Relaxed structures: Hf3TaS7Se

In Hf3TaS7Se, one S atom in 28 (site 4 of 7) was replaced by Cl or Br. All runs used one cell of 48 atoms, in which the atoms and the lattice relaxed.

Cl substituting for S (site 4 of 7) in Hf3TaS7Se (P3m1), 1 in 28, relaxed in r2SCAN+D3(BJ):
{"group": "P3m1", "cell": {"a": 7.194, "c": 23.699}, "sites": [["Cl", "1a", 0, 0, 0.3025], ["Hf", "1b", "1/3", "2/3", 0.002], ["Hf", "1b", "1/3", "2/3", 0.4961], ["Hf", "1b", "1/3", "2/3", 0.7551], ["Hf", "3d", 0.3333, 0.1666, 0.496], ["Hf", "3d", 0.3333, 0.1667, 0.755], ["Hf", "3d", 0.3333, 0.1667, 0.0028], ["S", "1a", 0, 0, 0.0642], ["S", "1a", 0, 0, 0.5572], ["S", "1a", 0, 0, 0.8153], ["S", "1c", "2/3", "1/3", 0.1783], ["S", "1c", "2/3", "1/3", 0.4347], ["S", "1c", "2/3", "1/3", 0.9417], ["S", "3d", 0.0012, 0.5006, 0.0637], ["S", "3d", 0.0076, 0.5038, 0.3116], ["S", "3d", 0.1657, 0.3314, 0.1944], ["S", "3d", 0.1662, 0.3325, 0.9414], ["S", "3d", 0.1667, 0.3333, 0.4348], ["S", "3d", 0.5, 0, 0.8153], ["S", "3d", 0.5001, 0.0001, 0.5572], ["Se", "1c", "2/3", "1/3", 0.6858], ["Se", "3d", 0.1667, 0.3333, 0.6858], ["Ta", "1b", "1/3", "2/3", 0.2431], ["Ta", "3d", 0.3933, 0.1967, 0.2499]]}

Cl substituting for S (site 4 of 7) in Hf3TaS7Se (P3m1), 1 in 28, relaxed in rVV10:
{"group": "P3m1", "cell": {"a": 7.273, "c": 23.65}, "sites": [["Cl", "1a", 0, 0, 0.3039], ["Hf", "1b", "1/3", "2/3", 0.0019], ["Hf", "1b", "1/3", "2/3", 0.496], ["Hf", "1b", "1/3", "2/3", 0.7555], ["Hf", "3d", 0.3333, 0.1666, 0.4959], ["Hf", "3d", 0.3333, "1/6", 0.7554], ["Hf", "3d", 0.3333, 0.1667, 0.0029], ["S", "1a", 0, 0, 0.0652], ["S", "1a", 0, 0, 0.558], ["S", "1a", 0, 0, 0.8164], ["S", "1c", "2/3", "1/3", 0.1773], ["S", "1c", "2/3", "1/3", 0.4337], ["S", "1c", "2/3", "1/3", 0.9408], ["S", "3d", 0.0015, 0.5007, 0.0647], ["S", "3d", 0.0073, 0.5037, 0.3126], ["S", "3d", 0.1654, 0.3307, 0.1931], ["S", "3d", 0.1662, 0.3323, 0.9405], ["S", "3d", 0.1667, 0.3334, 0.4338], ["S", "3d", 0.5, 0, 0.8164], ["S", "3d", 0.5001, 0.0002, 0.5581], ["Se", "1c", "2/3", "1/3", 0.6845], ["Se", "3d", 0.1667, 0.3334, 0.6845], ["Ta", "1b", "1/3", "2/3", 0.2425], ["Ta", "3d", 0.3922, 0.1961, 0.25]]}

Br substituting for S (site 4 of 7) in Hf3TaS7Se (P3m1), 1 in 28, relaxed in r2SCAN+D3(BJ):
{"group": "P3m1", "cell": {"a": 7.205, "c": 23.744}, "sites": [["Br", "1a", 0, 0, 0.308], ["Hf", "1b", "1/3", "2/3", 0.0015], ["Hf", "1b", "1/3", "2/3", 0.4971], ["Hf", "1b", "1/3", "2/3", 0.7552], ["Hf", "3d", 0.3333, 0.1667, 0.0023], ["Hf", "3d", 0.3333, 0.1667, 0.7552], ["Hf", "3d", 0.3334, 0.1667, 0.4968], ["S", "1a", 0, 0, 0.0635], ["S", "1a", 0, 0, 0.5577], ["S", "1a", 0, 0, 0.8152], ["S", "1c", "2/3", "1/3", 0.1767], ["S", "1c", "2/3", "1/3", 0.4356], ["S", "1c", "2/3", "1/3", 0.9414], ["S", "3d", 0.0013, 0.5007, 0.063], ["S", "3d", 0.0074, 0.5037, 0.3104], ["S", "3d", 0.1655, 0.331, 0.1939], ["S", "3d", 0.1662, 0.3324, 0.9411], ["S", "3d", 0.1669, 0.3338, 0.4359], ["S", "3d", 0.5, 0, 0.8152], ["S", "3d", 0.5002, 0.0004, 0.5579], ["Se", "1c", "2/3", "1/3", 0.6862], ["Se", "3d", 0.1667, 0.3333, 0.6862], ["Ta", "1b", "1/3", "2/3", 0.2418], ["Ta", "3d", 0.3956, 0.1978, 0.2488]]}

Br substituting for S (site 4 of 7) in Hf3TaS7Se (P3m1), 1 in 28, relaxed in rVV10:
{"group": "P3m1", "cell": {"a": 7.285, "c": 23.697}, "sites": [["Br", "1a", 0, 0, 0.3097], ["Hf", "1b", "1/3", "2/3", 0.0013], ["Hf", "1b", "1/3", "2/3", 0.4971], ["Hf", "1b", "1/3", "2/3", 0.7556], ["Hf", "3d", 0.3333, 0.1667, 0.0024], ["Hf", "3d", 0.3333, 0.1667, 0.7556], ["Hf", "3d", 0.3334, 0.1667, 0.4967], ["S", "1a", 0, 0, 0.0645], ["S", "1a", 0, 0, 0.5585], ["S", "1a", 0, 0, 0.8163], ["S", "1c", "2/3", "1/3", 0.1756], ["S", "1c", "2/3", "1/3", 0.4346], ["S", "1c", "2/3", "1/3", 0.9405], ["S", "3d", 0.0016, 0.5008, 0.0638], ["S", "3d", 0.0071, 0.5036, 0.3115], ["S", "3d", 0.1651, 0.3303, 0.1928], ["S", "3d", 0.1661, 0.3322, 0.9402], ["S", "3d", 0.167, 0.334, 0.435], ["S", "3d", 0.5, 0, 0.8163], ["S", "3d", 0.5003, 0.0006, 0.5587], ["Se", "1c", "2/3", "1/3", 0.6849], ["Se", "3d", 0.1667, 0.3333, 0.6849], ["Ta", "1b", "1/3", "2/3", 0.2412], ["Ta", "3d", 0.3946, 0.1973, 0.2489]]}
